Crystal record: Pb3Zn5S6Te2 (P3m1)

This crystal was built from Cd3Zn5S6Te2 (P3m1; itself made from ZnS by substitution) by replacing Cd by Pb.

Structure relaxed by r2SCAN in a DFT program. Relaxed separately: PBEsol and r2SCAN+rVV10+SOC.

Computing times, on virtual CPUs of a shared Intel Xeon server
Method | k-points | One run
r2SCAN | 7×7×1 | 2.3 min on 2 CPUs
PBEsol | 7×7×1 | 2.6 min on 1 CPU
r2SCAN+rVV10+SOC | 7×7×1 | 2.2 min on 4 CPUs
HISS+SOC | 4×4×1 | 5.6 min on 16 CPUs
HSE06 | 4×4×1 | 3.5 min on 2 CPUs
One run is the wall time to compute the 16-atom cell from scratch, at fixed geometry with those k-points, plus any analysis of its bands, orbitals and charges, which differs between methods. Semilocal runs correct the energies, forces and stresses of HISS+SOC and HSE06 for a coarse k-mesh, and a single run's time leaves them out.

An atom moved by 0.8 Å as the cell relaxed, so its bonds may not be those that it was built with. A machine-learned potential finds that this structure, once disturbed, distorts and gains at least 58 meV per atom. The formation energy's elemental references include the S8 molecule.

The crystal is trigonal (P3m1). Its primitive cell in fractional coordinates:
a, b, c = 4.046, 4.046, 30.303 Å; α, β, γ = 90°, 90°, 120°
S 0.3333 0.6667 0.6026
S 0.6667 0.3333 0.2265
S 0 0 0.3805
S 0.6667 0.3333 0.7999
S 0 0 0.7015
S 0.3333 0.6667 0.0753
Zn 0.6667 0.3333 0.7214
Zn 0.3333 0.6667 0.997
Zn 0.6667 0.3333 0.3998
Zn 0.3333 0.6667 0.5249
Zn 0 0 0.6228
Pb 0.6667 0.3333 0.123
Pb 0 0 0.848
Pb 0 0 0.2745
Te 0 0 0.9626
Te 0.6667 0.3333 0.4901

Formation energy (eV/atom): r2SCAN gives −0.618, PBEsol gives −0.463, r2SCAN+rVV10+SOC gives −0.585
Volume per atom (Å³): r2SCAN gives 26.85, PBEsol gives 26.06, r2SCAN+rVV10+SOC gives 26.30
Highest TO phonon at Γ (cm⁻¹): PBEsol gives 324

It has no band gap in r2SCAN. It has none in HISS+SOC either.

At 0 K, r2SCAN finds a vibration that is very soft or unstable.